PdCo3Ni3 (R3m)

This crystal was derived from RuCo3Ni3 (R3m; itself made from Ni by substitution) by replacing Ru by Pd.

Method
We optimised the atoms and lattice with plane-wave r2SCAN in our DFT code, keeping the symmetry. We then ran BEEF-vdW (VASP) on the result. For comparison we relaxed it with PBEsol (our DFT code) and the machine-learned potential SevenNet-0.

Computing times, on virtual CPUs of a shared AMD EPYC server
Method | k-points | One run
r2SCAN (our DFT code) | 17×17×17 | 2 min on 12 CPUs
r2SCAN (VASP) | 17×17×17 | not given
PBEsol (our DFT code) | 17×17×17 | 3 min on 4 CPUs
BEEF-vdW (VASP) | 17×17×17 | not given
SevenNet-0 | n/a | under 1 s on 1 CPU
PBEsol+DMFT (w2dynamics) | 16×16×16 | not given
One run is the wall time to compute the 7-atom cell from scratch, at fixed geometry with those k-points, plus any analysis of its bands, orbitals and charges, which differs between methods. DMFT's k-points and times are for primitive cells, which can have fewer atoms, and one run covers its bands and all the iterations of its loop.

r2SCAN tends to overstate a metal's moments. BEEF-vdW is a GGA with nonlocal correlation for dispersion forces, fitted with surface chemistry in mind. The density of states is a broadened average over interpolated bands, and can be 20% or more from the value at the Fermi level itself. Bulk PdCo3Ni3 was computed with parallel spins. At its relaxed geometry under PBEsol, one antiparallel start ends within 15 meV per magnetic atom, so the true order is left open.

Structure
The crystal is trigonal (R3m). Its primitive cell in extended XYZ format, in Å:
7
Lattice="1.2658 -2.1925 0 1.2658 2.1925 0 -1.2658 0.7308 14.3424" pbc="T T T"
Co 0 0 0.166
Co 0 1.462 10.06
Co 1.266 0.731 8.118
Ni 0 0 6.118
Ni 1.266 -0.731 4.133
Ni 1.266 0.731 2.137
Pd 0 0 12.295

Properties
Formation energy (eV/atom): r2SCAN gives 0.063, PBEsol gives 0.067, SevenNet-0 gives 0.077
Spin moment per atom (μB): r2SCAN gives 1.16, PBEsol gives 1.04, BEEF-vdW gives 1.03
Volume per atom (Å³): r2SCAN gives 11.37, PBEsol gives 11.14, SevenNet-0 gives 11.76
Bulk modulus (GPa): SevenNet-0 gives 216
Density of states at E_F (states/eV per atom): r2SCAN gives 1.00, PBEsol gives 1.14, BEEF-vdW gives 1.17

It has no band gap in r2SCAN, and the states at the Fermi level are mainly Ni d and Co d. Dynamical mean-field theory (PBEsol+DMFT in w2dynamics; U = 7.3 eV and J = 0.88 eV on Co d; U = 8.5 eV and J = 0.93 eV on Ni d; U = 5.1 eV and J = 0.7 eV on Pd d) describes the paramagnet at 600 K. Such results depend on U and J. The paramagnet is a metal whose quasiparticles are damped, so its mass enhancement is rough. It has a mass enhancement of 2.8 and unscreened d moments of up to 1.3 μB.

Stability
At 0 K, SevenNet-0 finds no imaginary vibration at the zone centre. In r2SCAN it is unstable against its elements.